Relaxed structures: ScSi2NbO8

In ScSi2NbO8, one Si atom in 6 (site 1 of 2) was replaced by Fe, Ga or Ge. All runs used one cell of 36 atoms, in which the atoms and the lattice relaxed.

Fe substituting for Si (site 1 of 2) in ScSi2NbO8 (I-4m2), 1 in 6, spin-polarized, relaxed in r2SCAN (VASP):
{"group": "I-4m2", "cell": {"a": 6.522, "c": 17.922}, "sites": [["Fe", "2d", 0, 0.5, 0.75], ["Nb", "2b", 0, 0, 0.5], ["Nb", "4e", 0, 0, 0.1637], ["O", "8i", 0, 0.1809, 0.6042], ["O", "8i", 0, 0.1812, 0.2704], ["O", "8i", 0, 0.1817, 0.9388], ["O", "8i", 0, 0.2991, 0.8146], ["O", "8i", 0, 0.3075, 0.4752], ["O", "8i", 0, 0.3078, 0.1407], ["Sc", "2c", 0, 0.5, 0.25], ["Sc", "4f", 0, 0.5, 0.5815], ["Si", "2a", 0, 0, 0], ["Si", "4e", 0, 0, 0.3328], ["Si", "4f", 0, 0.5, 0.083]]}

Fe substituting for Si (site 1 of 2) in ScSi2NbO8 (I-4m2), 1 in 6, spin-polarized, relaxed in PBEsol (Quantum ESPRESSO):
{"group": "I-4m2", "cell": {"a": 6.507, "c": 17.863}, "sites": [["Fe", "2d", 0, 0.5, 0.75], ["Nb", "2b", 0, 0, 0.5], ["Nb", "4e", 0, 0, 0.1641], ["O", "8i", 0, 0.1815, 0.6037], ["O", "8i", 0, 0.1817, 0.2696], ["O", "8i", 0, 0.1824, 0.9382], ["O", "8i", 0, 0.3011, 0.8149], ["O", "8i", 0, 0.3074, 0.4759], ["O", "8i", 0, 0.3078, 0.1416], ["Sc", "2c", 0, 0.5, 0.25], ["Sc", "4f", 0, 0.5, 0.5818], ["Si", "2a", 0, 0, 0], ["Si", "4e", 0, 0, 0.3328], ["Si", "4f", 0, 0.5, 0.083]]}

Ga substituting for Si (site 1 of 2) in ScSi2NbO8 (I-4m2), 1 in 6, spin-polarized, relaxed in r2SCAN (VASP):
{"group": "I-4m2", "cell": {"a": 6.501, "c": 18.118}, "sites": [["Ga", "2d", 0, 0.5, 0.75], ["Nb", "2b", 0, 0, 0.5], ["Nb", "4e", 0, 0, 0.162], ["O", "8i", 0, 0.1809, 0.6044], ["O", "8i", 0, 0.1836, 0.2721], ["O", "8i", 0, 0.1837, 0.9405], ["O", "8i", 0, 0.2917, 0.8152], ["O", "8i", 0, 0.306, 0.4752], ["O", "8i", 0, 0.308, 0.1395], ["Sc", "2c", 0, 0.5, 0.25], ["Sc", "4f", 0, 0.5, 0.5838], ["Si", "2a", 0, 0, 0], ["Si", "4e", 0, 0, 0.333], ["Si", "4f", 0, 0.5, 0.0822]]}

Ga substituting for Si (site 1 of 2) in ScSi2NbO8 (I-4m2), 1 in 6, spin-polarized, relaxed in PBEsol (Quantum ESPRESSO):
{"group": "I-4m2", "cell": {"a": 6.49, "c": 18.063}, "sites": [["Ga", "2d", 0, 0.5, 0.75], ["Nb", "2b", 0, 0, 0.5], ["Nb", "4e", 0, 0, 0.1623], ["O", "8i", 0, 0.1814, 0.6039], ["O", "8i", 0, 0.184, 0.2712], ["O", "8i", 0, 0.1843, 0.9399], ["O", "8i", 0, 0.2928, 0.8159], ["O", "8i", 0, 0.3059, 0.4758], ["O", "8i", 0, 0.308, 0.1403], ["Sc", "2c", 0, 0.5, 0.25], ["Sc", "4f", 0, 0.5, 0.5839], ["Si", "2a", 0, 0, 0], ["Si", "4e", 0, 0, 0.3328], ["Si", "4f", 0, 0.5, 0.0823]]}

Ge substituting for Si (site 1 of 2) in ScSi2NbO8 (I-4m2), 1 in 6, relaxed in r2SCAN (VASP):
{"group": "I-4m2", "cell": {"a": 6.514, "c": 17.911}, "sites": [["Ge", "2d", 0, 0.5, 0.75], ["Nb", "2b", 0, 0, 0.5], ["Nb", "4e", 0, 0, 0.1645], ["O", "8i", 0, 0.181, 0.604], ["O", "8i", 0, 0.1811, 0.2706], ["O", "8i", 0, 0.1814, 0.9385], ["O", "8i", 0, 0.3011, 0.8138], ["O", "8i", 0, 0.3075, 0.475], ["O", "8i", 0, 0.3077, 0.1411], ["Sc", "2c", 0, 0.5, 0.25], ["Sc", "4f", 0, 0.5, 0.5811], ["Si", "2a", 0, 0, 0], ["Si", "4e", 0, 0, 0.3332], ["Si", "4f", 0, 0.5, 0.0834]]}

Ge substituting for Si (site 1 of 2) in ScSi2NbO8 (I-4m2), 1 in 6, relaxed in PBEsol (Quantum ESPRESSO):
{"group": "I-4m2", "cell": {"a": 6.504, "c": 17.865}, "sites": [["Ge", "2d", 0, 0.5, 0.75], ["Nb", "2b", 0, 0, 0.5], ["Nb", "4e", 0, 0, 0.1646], ["O", "8i", 0, 0.1815, 0.27], ["O", "8i", 0, 0.1816, 0.6034], ["O", "8i", 0, 0.182, 0.9379], ["O", "8i", 0, 0.3018, 0.8146], ["O", "8i", 0, 0.3074, 0.4756], ["O", "8i", 0, 0.3077, 0.1419], ["Sc", "2c", 0, 0.5, 0.25], ["Sc", "4f", 0, 0.5, 0.5811], ["Si", "2a", 0, 0, 0], ["Si", "4e", 0, 0, 0.3332], ["Si", "4f", 0, 0.5, 0.0834]]}
